Relaxed structures: FeC6N6H8O2

In FeC6N6H8O2, one O atom in 4 was replaced by F, P or S. All runs used one cell of 46 atoms, in which the atoms and the lattice relaxed.

FeC6N6H8O2 (C2/m), spin-polarized, relaxed in rVV10:
{"group": "C2/m", "cell": {"a": 12.068, "b": 7.451, "c": 6.367, "beta": 120.11}, "sites": [["C", "4i", 0.2318, 0, 0.8786], ["C", "8j", 0.0824, 0.3471, 0.3527], ["Fe", "2a", 0, 0, 0], ["H", "4i", 0.147, 0, 0.6967], ["H", "4i", 0.24, 0.5, 0.7779], ["H", "8j", 0.211, 0.3789, 0.0978], ["N", "4i", 0.1234, 0.5, 0.4684], ["N", "8j", 0.0517, 0.2038, 0.2652], ["O", "4i", 0.1873, 0, 0.0517]]}

F substituting for O in FeC6N6H8O2 (C2/m), 1 in 4, spin-polarized, relaxed in rVV10:
46
Lattice="2.8042 -3.6943 5.5228 2.8042 3.6943 5.5228 -9.3526 -3.6943 5.646" pbc="T T T"
H -0.531 0 3.908
N -3.018 -1.496 4.1
H -5.366 -2.783 4.887
C -0.082 0 4.908
H 0.535 -0.903 5.031
H 0.535 0.903 5.031
F -6.946 -3.694 5.834
O -1.16 0 5.866
H -1.103 -2.792 6.174
C -0.484 -3.694 6.287
H -0.812 0 6.8
N 2.766 -2.212 6.984
N -3.558 -1.493 7.026
N 2.766 2.212 6.984
H -0.013 -3.694 7.275
C -3.524 -4.832 7.527
H -6.822 -3.694 7.545
C -3.524 -2.557 7.527
C 2.77 -1.141 7.476
C 2.77 1.141 7.476
N 2.795 0 8.122
N -3.484 -3.694 8.184
N -0.358 0 8.469
N -6.66 -3.694 8.57
C -0.263 -1.137 9.118
C -0.263 1.137 9.118
C -6.526 -4.871 9.203
C -6.526 -2.518 9.203
H -3.715 0 9.344
N -0.214 -2.198 9.623
N -6.422 -5.894 9.772
N -6.422 -1.494 9.772
H -2.969 -3.694 9.856
H 3.032 0 9.897
C -3.155 0 10.283
H -2.562 -0.911 10.41
O -2.607 -3.694 10.783
O 3.385 0 10.826
Fe 5.48 0 11.03
Fe -0.463 -3.694 11.081
H -4.296 -4.593 11.651
H -4.296 -2.795 11.651
H 1.701 -0.902 11.697
C -3.67 -3.694 11.758
N -0.754 -2.201 12.549
H -3.203 -3.694 12.749

S substituting for O in FeC6N6H8O2 (C2/m), 1 in 4, spin-polarized, relaxed in rVV10:
46
Lattice="2.6063 -3.7445 5.5275 2.6063 3.7445 5.5275 -9.6018 -3.7445 6.0965" pbc="T T T"
Fe -0.1 0 0.26
H -0.774 0 4.078
N -3.265 -1.53 4.277
H -5.721 -2.841 4.607
C -0.332 0 5.079
H 0.283 -0.903 5.206
H 0.283 0.903 5.206
O -1.422 0 6.034
S -7.178 -3.744 6.321
H -1.334 -2.842 6.319
C -0.72 -3.744 6.46
H -1.084 0 6.97
H -6.134 -3.745 7.179
N 2.37 -2.228 7.246
N -3.738 -1.533 7.182
N 2.37 2.228 7.246
H -0.302 -3.745 7.472
C -3.715 -4.885 7.665
C -3.715 -2.604 7.665
C 2.434 -1.147 7.702
C 2.434 1.147 7.702
N -3.682 -3.745 8.311
N 2.511 0 8.32
N -0.636 0 8.68
C -0.639 -1.142 9.324
C -0.639 1.142 9.324
N -6.762 -3.745 9.418
H -4.508 0 9.48
N -0.659 -2.214 9.805
C -6.897 -4.899 9.986
C -6.897 -2.59 9.986
H -3.385 -3.744 10.092
H -3.114 -0.903 10.135
H 2.702 0 10.119
C -3.723 0 10.242
N -6.989 -6 10.397
N -6.989 -1.489 10.397
O -3.021 -3.744 11.016
O 2.998 0 11.064
Fe -0.913 -3.744 11.257
H 1.273 -0.902 11.847
H -4.678 -4.654 11.933
H -4.678 -2.835 11.933
C -4.067 -3.744 12.024
N -1.132 -2.212 12.709
H -3.571 -3.744 13
